Relaxed structures: InSn

A uniaxial stress strained InSn along [100]. Positive strain is tensile. The atoms and the rest of the lattice relaxed, so that the only stress is the imposed one.

InSn (P4/mmm), relaxed in r2SCAN (our DFT code):
{"group": "P4/mmm", "cell": {"a": 3.2, "c": 5.258}, "sites": [["In", "1a", 0, 0, 0], ["Sn", "1d", 0.5, 0.5, 0.5]]}

InSn (P4/mmm), relaxed in optB88-vdW (VASP):
{"group": "P4/mmm", "cell": {"a": 3.249, "c": 5.299}, "sites": [["In", "1a", 0, 0, 0], ["Sn", "1d", 0.5, 0.5, 0.5]]}

InSn (P4/mmm), relaxed in optPBE-vdW (VASP):
{"group": "P4/mmm", "cell": {"a": 3.273, "c": 5.333}, "sites": [["In", "1a", 0, 0, 0], ["Sn", "1d", 0.5, 0.5, 0.5]]}

InSn (P4/mmm), relaxed in r2SCAN+SOC (our DFT code):
{"group": "P4/mmm", "cell": {"a": 3.198, "c": 5.257}, "sites": [["In", "1a", 0, 0, 0], ["Sn", "1d", 0.5, 0.5, 0.5]]}

InSn (P4/mmm), relaxed in LDA (CP2K):
{"group": "P4/mmm", "cell": {"a": 3.151, "c": 5.132}, "sites": [["In", "1a", 0, 0, 0], ["Sn", "1d", 0.5, 0.5, 0.5]]}

InSn (P4/mmm), -2% uniaxial strain along [100], relaxed in r2SCAN (our DFT code) (doubtful: the k-mesh, or the interpolation on it, may be too coarse):
{"group": "Pmmm", "cell": {"a": 3.136, "b": 3.217, "c": 5.294}, "sites": [["In", "1a", 0, 0, 0], ["Sn", "1h", 0.5, 0.5, 0.5]]}

InSn (P4/mmm), -2% uniaxial strain along [100], relaxed in PBEsol (our DFT code) (doubtful: the k-mesh, or the interpolation on it, may be too coarse):
{"group": "Pmmm", "cell": {"a": 3.117, "b": 3.194, "c": 5.193}, "sites": [["In", "1a", 0, 0, 0], ["Sn", "1h", 0.5, 0.5, 0.5]]}

InSn (P4/mmm), -2% uniaxial strain along [100], relaxed in optPBE-vdW (VASP) (doubtful: the k-mesh, or the interpolation on it, may be too coarse):
{"group": "Pmmm", "cell": {"a": 3.208, "b": 3.285, "c": 5.366}, "sites": [["In", "1a", 0, 0, 0], ["Sn", "1h", 0.5, 0.5, 0.5]]}

InSn (P4/mmm), -2% uniaxial strain along [100], relaxed in r2SCAN+SOC (our DFT code) (doubtful: the k-mesh, or the interpolation on it, may be too coarse):
{"group": "Pmmm", "cell": {"a": 3.134, "b": 3.215, "c": 5.29}, "sites": [["In", "1a", 0, 0, 0], ["Sn", "1h", 0.5, 0.5, 0.5]]}

InSn (P4/mmm), -2% uniaxial strain along [100], relaxed in HSE06 (our DFT code) (doubtful: the k-mesh, or the interpolation on it, may be too coarse):
{"group": "Pmmm", "cell": {"a": 3.092, "b": 3.167, "c": 5.469}, "sites": [["In", "1a", 0, 0, 0], ["Sn", "1h", 0.5, 0.5, 0.5]]}

InSn (P4/mmm), -2% uniaxial strain along [100], relaxed in LDA (CP2K) (doubtful: the k-mesh, or the interpolation on it, may be too coarse):
{"group": "Pmmm", "cell": {"a": 3.089, "b": 3.164, "c": 5.168}, "sites": [["In", "1a", 0, 0, 0], ["Sn", "1h", 0.5, 0.5, 0.5]]}

InSn (P4/mmm), -1% uniaxial strain along [100], relaxed in r2SCAN (our DFT code) (doubtful: the k-mesh, or the interpolation on it, may be too coarse):
{"group": "Pmmm", "cell": {"a": 3.168, "b": 3.207, "c": 5.273}, "sites": [["In", "1a", 0, 0, 0], ["Sn", "1h", 0.5, 0.5, 0.5]]}

InSn (P4/mmm), -1% uniaxial strain along [100], relaxed in PBEsol (our DFT code) (doubtful: the k-mesh, or the interpolation on it, may be too coarse):
{"group": "Pmmm", "cell": {"a": 3.149, "b": 3.187, "c": 5.176}, "sites": [["In", "1a", 0, 0, 0], ["Sn", "1h", 0.5, 0.5, 0.5]]}

InSn (P4/mmm), -1% uniaxial strain along [100], relaxed in optPBE-vdW (VASP) (doubtful: the k-mesh, or the interpolation on it, may be too coarse):
{"group": "Pmmm", "cell": {"a": 3.24, "b": 3.278, "c": 5.349}, "sites": [["In", "1a", 0, 0, 0], ["Sn", "1h", 0.5, 0.5, 0.5]]}

InSn (P4/mmm), -1% uniaxial strain along [100], relaxed in r2SCAN+SOC (our DFT code) (doubtful: the k-mesh, or the interpolation on it, may be too coarse):
{"group": "Pmmm", "cell": {"a": 3.166, "b": 3.207, "c": 5.272}, "sites": [["In", "1a", 0, 0, 0], ["Sn", "1h", 0.5, 0.5, 0.5]]}

InSn (P4/mmm), -1% uniaxial strain along [100], relaxed in HSE06 (our DFT code) (doubtful: the k-mesh, or the interpolation on it, may be too coarse):
{"group": "Pmmm", "cell": {"a": 3.124, "b": 3.163, "c": 5.462}, "sites": [["In", "1a", 0, 0, 0], ["Sn", "1h", 0.5, 0.5, 0.5]]}

InSn (P4/mmm), -1% uniaxial strain along [100], relaxed in LDA (CP2K) (doubtful: the k-mesh, or the interpolation on it, may be too coarse):
{"group": "Pmmm", "cell": {"a": 3.12, "b": 3.157, "c": 5.15}, "sites": [["In", "1a", 0, 0, 0], ["Sn", "1h", 0.5, 0.5, 0.5]]}

InSn (P4/mmm), +1% uniaxial strain along [100], relaxed in r2SCAN (our DFT code) (doubtful: the k-mesh, or the interpolation on it, may be too coarse):
{"group": "Pmmm", "cell": {"a": 3.194, "b": 3.232, "c": 5.24}, "sites": [["In", "1a", 0, 0, 0], ["Sn", "1h", 0.5, 0.5, 0.5]]}

InSn (P4/mmm), +1% uniaxial strain along [100], relaxed in PBEsol (our DFT code) (doubtful: the k-mesh, or the interpolation on it, may be too coarse):
{"group": "Pmmm", "cell": {"a": 3.178, "b": 3.213, "c": 5.136}, "sites": [["In", "1a", 0, 0, 0], ["Sn", "1h", 0.5, 0.5, 0.5]]}

InSn (P4/mmm), +1% uniaxial strain along [100], relaxed in optPBE-vdW (VASP) (doubtful: the k-mesh, or the interpolation on it, may be too coarse):
{"group": "Pmmm", "cell": {"a": 3.271, "b": 3.306, "c": 5.31}, "sites": [["In", "1a", 0, 0, 0], ["Sn", "1h", 0.5, 0.5, 0.5]]}

InSn (P4/mmm), +1% uniaxial strain along [100], relaxed in r2SCAN+SOC (our DFT code) (doubtful: the k-mesh, or the interpolation on it, may be too coarse):
{"group": "Pmmm", "cell": {"a": 3.191, "b": 3.23, "c": 5.243}, "sites": [["In", "1a", 0, 0, 0], ["Sn", "1h", 0.5, 0.5, 0.5]]}

InSn (P4/mmm), +1% uniaxial strain along [100], relaxed in HSE06 (our DFT code) (doubtful: the k-mesh, or the interpolation on it, may be too coarse):
{"group": "Pmmm", "cell": {"a": 3.148, "b": 3.187, "c": 5.448}, "sites": [["In", "1a", 0, 0, 0], ["Sn", "1h", 0.5, 0.5, 0.5]]}

InSn (P4/mmm), +1% uniaxial strain along [100], relaxed in LDA (CP2K) (doubtful: the k-mesh, or the interpolation on it, may be too coarse):
{"group": "Pmmm", "cell": {"a": 3.147, "b": 3.183, "c": 5.112}, "sites": [["In", "1a", 0, 0, 0], ["Sn", "1h", 0.5, 0.5, 0.5]]}

InSn (P4/mmm), +2% uniaxial strain along [100], relaxed in r2SCAN (our DFT code) (doubtful: the k-mesh, or the interpolation on it, may be too coarse):
{"group": "Pmmm", "cell": {"a": 3.188, "b": 3.264, "c": 5.221}, "sites": [["In", "1a", 0, 0, 0], ["Sn", "1h", 0.5, 0.5, 0.5]]}

InSn (P4/mmm), +2% uniaxial strain along [100], relaxed in PBEsol (our DFT code) (doubtful: the k-mesh, or the interpolation on it, may be too coarse):
{"group": "Pmmm", "cell": {"a": 3.181, "b": 3.245, "c": 5.106}, "sites": [["In", "1a", 0, 0, 0], ["Sn", "1h", 0.5, 0.5, 0.5]]}

InSn (P4/mmm), +2% uniaxial strain along [100], relaxed in optB88-vdW (VASP) (doubtful: the k-mesh, or the interpolation on it, may be too coarse):
{"group": "Pmmm", "cell": {"a": 3.251, "b": 3.314, "c": 5.239}, "sites": [["In", "1a", 0, 0, 0], ["Sn", "1h", 0.5, 0.5, 0.5]]}

InSn (P4/mmm), +2% uniaxial strain along [100], relaxed in optPBE-vdW (VASP) (doubtful: the k-mesh, or the interpolation on it, may be too coarse):
{"group": "Pmmm", "cell": {"a": 3.274, "b": 3.339, "c": 5.275}, "sites": [["In", "1a", 0, 0, 0], ["Sn", "1h", 0.5, 0.5, 0.5]]}

InSn (P4/mmm), +2% uniaxial strain along [100], relaxed in r2SCAN+SOC (our DFT code) (doubtful: the k-mesh, or the interpolation on it, may be too coarse):
{"group": "Pmmm", "cell": {"a": 3.185, "b": 3.262, "c": 5.226}, "sites": [["In", "1a", 0, 0, 0], ["Sn", "1h", 0.5, 0.5, 0.5]]}

InSn (P4/mmm), +2% uniaxial strain along [100], relaxed in HSE06 (our DFT code) (doubtful: the k-mesh, or the interpolation on it, may be too coarse):
{"group": "Pmmm", "cell": {"a": 3.142, "b": 3.219, "c": 5.431}, "sites": [["In", "1a", 0, 0, 0], ["Sn", "1h", 0.5, 0.5, 0.5]]}

InSn (P4/mmm), +2% uniaxial strain along [100], relaxed in LDA (CP2K) (doubtful: the k-mesh, or the interpolation on it, may be too coarse):
{"group": "Pmmm", "cell": {"a": 3.147, "b": 3.215, "c": 5.088}, "sites": [["In", "1a", 0, 0, 0], ["Sn", "1h", 0.5, 0.5, 0.5]]}

InSn (P4/mmm), +2% uniaxial strain along [100], other dimensions held, relaxed in r2SCAN (our DFT code):
{"group": "Pmmm", "cell": {"a": 3.2, "b": 3.264, "c": 5.257}, "sites": [["In", "1a", 0, 0, 0], ["Sn", "1h", 0.5, 0.5, 0.5]]}

InSn (P4/mmm), +2% uniaxial strain along [100], other dimensions held, relaxed in PBEsol (our DFT code):
{"group": "Pmmm", "cell": {"a": 3.181, "b": 3.245, "c": 5.159}, "sites": [["In", "1a", 0, 0, 0], ["Sn", "1h", 0.5, 0.5, 0.5]]}

InSn (P4/mmm), +2% uniaxial strain along [100], other dimensions held, relaxed in optPBE-vdW (VASP):
{"group": "Pmmm", "cell": {"a": 3.273, "b": 3.339, "c": 5.333}, "sites": [["In", "1a", 0, 0, 0], ["Sn", "1h", 0.5, 0.5, 0.5]]}

InSn (P4/mmm), +2% uniaxial strain along [100], other dimensions held, relaxed in r2SCAN+SOC (our DFT code):
{"group": "Pmmm", "cell": {"a": 3.198, "b": 3.262, "c": 5.257}, "sites": [["In", "1a", 0, 0, 0], ["Sn", "1h", 0.5, 0.5, 0.5]]}

InSn (P4/mmm), +2% uniaxial strain along [100], other dimensions held, relaxed in HSE06 (our DFT code):
{"group": "Pmmm", "cell": {"a": 3.155, "b": 3.219, "c": 5.457}, "sites": [["In", "1a", 0, 0, 0], ["Sn", "1h", 0.5, 0.5, 0.5]]}

InSn (P4/mmm), +2% uniaxial strain along [100], other dimensions held, relaxed in LDA (CP2K):
{"group": "Pmmm", "cell": {"a": 3.152, "b": 3.215, "c": 5.131}, "sites": [["In", "1a", 0, 0, 0], ["Sn", "1h", 0.5, 0.5, 0.5]]}
